Relaxed structures: Si3Ge5

One point defect at a time was put into strained Si3Ge5: Si vacancy (site 1 of 2); Ge vacancy (next to 4 Ge); Ge vacancy (next to 1 Ge and 3 Si). The perfect cell has 32 atoms. Its lattice was held, and the atoms relaxed.

Si3Ge5 (P-42m), under -1% of biaxial strain in the (001) plane, relaxed in PBE (GPAW):
{"group": "P-42m", "cell": {"a": 5.593, "c": 5.688}, "sites": [["Ge", "1a", 0, 0, 0], ["Ge", "4n", 0.2531, 0.2531, 0.7469], ["Si", "1d", 0.5, 0.5, 0], ["Si", "2f", 0, 0.5, 0.5]]}

A neutral Si vacancy (site 1 of 2) in Si3Ge5 (P-42m), under -1% of biaxial strain in the (001) plane, 32-atom cell, relaxed in PBE (GPAW):
{"group": "I222", "cell": {"a": 11.187, "b": 11.187, "c": 11.376}, "sites": [["Ge", "8k", 0.1003, 0.1288, 0.1011], ["Ge", "8k", 0.1217, 0.1268, 0.6275], ["Ge", "8k", 0.1276, 0.3733, 0.3782], ["Ge", "8k", 0.1298, 0.3784, 0.8702], ["Ge", "8k", 0.2353, 0.0026, 0.2357], ["Si", "2b", 0, 0.5, 0.5], ["Si", "2c", 0, 0, 0.5], ["Si", "2d", 0, 0.5, 0], ["Si", "8k", 0.0006, 0.2537, 0.248], ["Si", "8k", 0.2478, 0.2536, 0.0008]]}

A neutral Ge vacancy (next to 4 Ge) in Si3Ge5 (P-42m), under -1% of biaxial strain in the (001) plane, 32-atom cell, relaxed in PBE (GPAW):
{"group": "I-42m", "cell": {"a": 11.187, "c": 11.376}, "sites": [["Ge", "2b", 0, 0, 0.5], ["Ge", "4c", 0, 0.5, 0], ["Ge", "8i", 0.1024, 0.1024, 0.1265], ["Ge", "8i", 0.1337, 0.1337, 0.6216], ["Ge", "16j", 0.125, 0.3694, 0.8726], ["Si", "8i", 0.2356, 0.2356, 0.0017], ["Si", "16j", 0.0002, 0.2471, 0.2532]]}

A neutral Ge vacancy (next to 1 Ge and 3 Si) in Si3Ge5 (P-42m), under -1% of biaxial strain in the (001) plane, 32-atom cell, relaxed in PBE (GPAW):
31
Lattice="-5.5934 -5.5934 5.6882 5.5934 -5.5934 -5.6882 5.5934 -5.5934 5.6882" pbc="T T T"
Ge 5.358 -5.784 -2.801
Si 6.934 -9.762 -1.414
Si 1.722 -9.438 -1.372
Si 3.845 -7.316 -1.372
Si 1.43 -4.248 -1.419
Ge 2.812 -11.126 0.035
Ge 0.01 -8.41 0.041
Ge 5.533 -8.405 0.035
Ge 2.817 -5.604 0.041
Si 9.757 -9.847 1.416
Ge 1.337 -1.418 1.415
Si 4.298 -9.891 1.499
Ge 1.295 -6.888 1.5
Ge 5.786 -11.38 2.843
Ge -0.226 -5.368 2.844
Ge -2.778 -8.406 2.858
Ge 2.815 -8.408 2.859
Ge 2.812 -2.815 2.858
Si 1.292 -9.883 4.187
Si 4.29 -6.885 4.187
Si 4.248 -12.616 4.269
Si -1.425 -6.934 4.274
Ge 2.811 -11.141 5.599
Ge 0.023 -8.395 5.621
Ge 5.548 -8.405 5.599
Ge 2.802 -5.616 5.621
Si 3.895 -9.488 7.038
Ge 1.418 -12.524 7.103
Si -1.34 -9.757 7.104
Ge 1.779 -7.373 7.105
Ge 0.191 -10.951 8.575
